Relaxed structures: Hf2WGa2

One point defect at a time was put into Hf2WGa2: Hf-on-Ga antisite; W-on-Hf antisite. The perfect cell has 30 atoms. Its lattice was held, and the atoms relaxed.

Hf2WGa2 (P4/mbm), relaxed in PBEsol (GPAW):
{"group": "P4/mbm", "cell": {"a": 6.888, "c": 3.647}, "sites": [["Ga", "4h", 0.1269, 0.3731, 0.5], ["Hf", "4g", 0.1781, 0.6781, 0], ["W", "2b", 0, 0, 0.5]]}

A neutral Hf-on-Ga antisite in Hf2WGa2 (P4/mbm), 30-atom cell, relaxed in r2SCAN (VASP):
{"group": "Amm2", "cell": {"a": 10.974, "b": 9.747, "c": 9.747}, "sites": [["Ga", "2a", 0, 0, 0.136], ["Ga", "4c", 0.326, 0, 0.8736], ["Ga", "4c", 0.3356, 0, 0.1265], ["Ga", "4d", 0, 0.1268, 0.4947], ["Ga", "8f", 0.3396, 0.1267, 0.4991], ["Hf", "2a", 0, 0, 0.8699], ["Hf", "2b", 0.5, 0, 0.3185], ["Hf", "2b", 0.5, 0, 0.6843], ["Hf", "4c", 0.172, 0, 0.3264], ["Hf", "4c", 0.1723, 0, 0.6658], ["Hf", "4e", 0.5, 0.174, 0.9988], ["Hf", "8f", 0.1716, 0.1823, 0.0087], ["W", "4d", 0, 0.2487, 0.7464], ["W", "8f", 0.3366, 0.2485, 0.249]]}

A neutral Hf-on-Ga antisite in Hf2WGa2 (P4/mbm), 30-atom cell, relaxed in PBEsol (GPAW):
{"group": "Amm2", "cell": {"a": 10.942, "b": 9.741, "c": 9.741}, "sites": [["Ga", "2a", 0, 0, 0.1363], ["Ga", "4c", 0.3257, 0, 0.8728], ["Ga", "4c", 0.3356, 0, 0.1272], ["Ga", "4d", 0, 0.1273, 0.4944], ["Ga", "8f", 0.34, 0.1277, 0.499], ["Hf", "2a", 0, 0, 0.8683], ["Hf", "2b", 0.5, 0, 0.319], ["Hf", "2b", 0.5, 0, 0.6842], ["Hf", "4c", 0.1723, 0, 0.3267], ["Hf", "4c", 0.1726, 0, 0.665], ["Hf", "4e", 0.5, 0.1729, 0.9976], ["Hf", "8f", 0.1711, 0.1815, 0.0097], ["W", "4d", 0, 0.2485, 0.7466], ["W", "8f", 0.3362, 0.2487, 0.2491]]}

A neutral W-on-Hf antisite in Hf2WGa2 (P4/mbm), 30-atom cell, relaxed in r2SCAN (VASP):
{"group": "Amm2", "cell": {"a": 10.974, "b": 9.747, "c": 9.747}, "sites": [["Ga", "2b", 0.5, 0, 0.1257], ["Ga", "2b", 0.5, 0, 0.874], ["Ga", "4c", 0.1607, 0, 0.8702], ["Ga", "4c", 0.1655, 0, 0.1264], ["Ga", "4e", 0.5, 0.1272, 0.5005], ["Ga", "8f", 0.1649, 0.1252, 0.5027], ["Hf", "2a", 0, 0, 0.325], ["Hf", "4c", 0.3327, 0, 0.3219], ["Hf", "4c", 0.3333, 0, 0.6789], ["Hf", "4d", 0, 0.1789, 0.0004], ["Hf", "8f", 0.3308, 0.1778, 0.9981], ["W", "2a", 0, 0, 0.6751], ["W", "4e", 0.5, 0.2499, 0.2503], ["W", "8f", 0.1607, 0.2482, 0.7499]]}

A neutral W-on-Hf antisite in Hf2WGa2 (P4/mbm), 30-atom cell, relaxed in PBEsol (GPAW):
{"group": "Amm2", "cell": {"a": 10.942, "b": 9.741, "c": 9.741}, "sites": [["Ga", "2b", 0.5, 0, 0.1265], ["Ga", "2b", 0.5, 0, 0.8731], ["Ga", "4c", 0.1605, 0, 0.8693], ["Ga", "4c", 0.1656, 0, 0.1271], ["Ga", "4e", 0.5, 0.1279, 0.5007], ["Ga", "8f", 0.1649, 0.126, 0.5027], ["Hf", "2a", 0, 0, 0.3253], ["Hf", "4c", 0.3327, 0, 0.3225], ["Hf", "4c", 0.333, 0, 0.6784], ["Hf", "4d", 0, 0.1784, 0.0006], ["Hf", "8f", 0.3308, 0.1773, 0.9979], ["W", "2a", 0, 0, 0.6744], ["W", "4e", 0.5, 0.2499, 0.2504], ["W", "8f", 0.1605, 0.2485, 0.7501]]}
